Relaxed structures: TiHfCN

A uniaxial stress strained TiHfCN along [010]. Positive strain is tensile. Indices refer to the conventional cell of the ordered crystal (Cm). The atoms and the rest of the lattice relaxed, so that the only stress is the imposed one.

TiHfCN (Cm), -1.5% uniaxial strain along [010], relaxed in PBEsol (VASP):
{"group": "Cm", "cell": {"a": 13.704, "b": 3.069, "c": 6.249, "beta": 103.18}, "sites": [["C", "2a", 0.0042, 0.5, 0.2632], ["C", "2a", 0.3323, 0.5, 0.9079], ["C", "2a", 0.4973, 0, 0.7381], ["Hf", "2a", 0.001, 0, 0.0005], ["Hf", "2a", 0.1663, 0.5, 0.8239], ["Hf", "2a", 0.3337, 0, 0.1724], ["N", "2a", 0.1667, 0, 0.5737], ["N", "2a", 0.1677, 0, 0.0905], ["N", "2a", 0.332, 0.5, 0.4244], ["Ti", "2a", 0.1632, 0.5, 0.3385], ["Ti", "2a", 0.3362, 0, 0.667], ["Ti", "2a", 0.4994, 0.5, 0.5001]]}

TiHfCN (Cm), -0.75% uniaxial strain along [010], relaxed in PBEsol (VASP):
{"group": "Cm", "cell": {"a": 13.687, "b": 3.092, "c": 6.237, "beta": 103.18}, "sites": [["C", "2a", 0.0028, 0.5, 0.2618], ["C", "2a", 0.1677, 0, 0.0919], ["C", "2a", 0.4957, 0, 0.7369], ["Hf", "2a", 0.1663, 0.5, 0.8277], ["Hf", "2a", 0.3338, 0, 0.1761], ["Hf", "2a", 0.499, 0.5, 0.9995], ["N", "2a", 0.168, 0, 0.5759], ["N", "2a", 0.3323, 0.5, 0.9099], ["N", "2a", 0.3333, 0.5, 0.426], ["Ti", "2a", 0.0006, 0, 0.4999], ["Ti", "2a", 0.1641, 0.5, 0.333], ["Ti", "2a", 0.3365, 0, 0.6614]]}

TiHfCN (Cm), +0.75% uniaxial strain along [010], relaxed in PBEsol (VASP):
{"group": "Cm", "cell": {"a": 13.652, "b": 3.139, "c": 6.212, "beta": 103.18}, "sites": [["C", "2a", 0.0045, 0.5, 0.2629], ["C", "2a", 0.3324, 0.5, 0.9087], ["C", "2a", 0.4969, 0, 0.7384], ["Hf", "2a", 0.0011, 0, 0.0006], ["Hf", "2a", 0.1661, 0.5, 0.8238], ["Hf", "2a", 0.3337, 0, 0.1722], ["N", "2a", 0.1667, 0, 0.5747], ["N", "2a", 0.1677, 0, 0.0894], ["N", "2a", 0.3321, 0.5, 0.4234], ["Ti", "2a", 0.164, 0.5, 0.3389], ["Ti", "2a", 0.3355, 0, 0.667], ["Ti", "2a", 0.4993, 0.5, 0.5001]]}

TiHfCN (Cm), +1.5% uniaxial strain along [010], relaxed in PBEsol (VASP):
{"group": "Cm", "cell": {"a": 13.634, "b": 3.163, "c": 6.201, "beta": 103.18}, "sites": [["C", "2a", 0.0032, 0.5, 0.2614], ["C", "2a", 0.1676, 0, 0.0911], ["C", "2a", 0.4954, 0, 0.7372], ["Hf", "2a", 0.1663, 0.5, 0.8279], ["Hf", "2a", 0.334, 0, 0.1762], ["Hf", "2a", 0.4989, 0.5, 0.9994], ["N", "2a", 0.1678, 0, 0.5769], ["N", "2a", 0.3323, 0.5, 0.911], ["N", "2a", 0.3334, 0.5, 0.425], ["Ti", "2a", 0.0007, 0, 0.4999], ["Ti", "2a", 0.1647, 0.5, 0.333], ["Ti", "2a", 0.3358, 0, 0.661]]}

TiHfCN (Cm), +1.5% uniaxial strain along [010], other dimensions held, relaxed in PBEsol (VASP):
{"group": "Cm", "cell": {"a": 13.669, "b": 3.163, "c": 6.224, "beta": 103.18}, "sites": [["C", "2a", 0.0031, 0.5, 0.2613], ["C", "2a", 0.1676, 0, 0.0911], ["C", "2a", 0.4955, 0, 0.7373], ["Hf", "2a", 0.1664, 0.5, 0.8279], ["Hf", "2a", 0.3339, 0, 0.1764], ["Hf", "2a", 0.4989, 0.5, 0.9994], ["N", "2a", 0.1678, 0, 0.577], ["N", "2a", 0.3323, 0.5, 0.9111], ["N", "2a", 0.3334, 0.5, 0.4249], ["Ti", "2a", 0.0007, 0, 0.4999], ["Ti", "2a", 0.1645, 0.5, 0.3329], ["Ti", "2a", 0.336, 0, 0.6608]]}
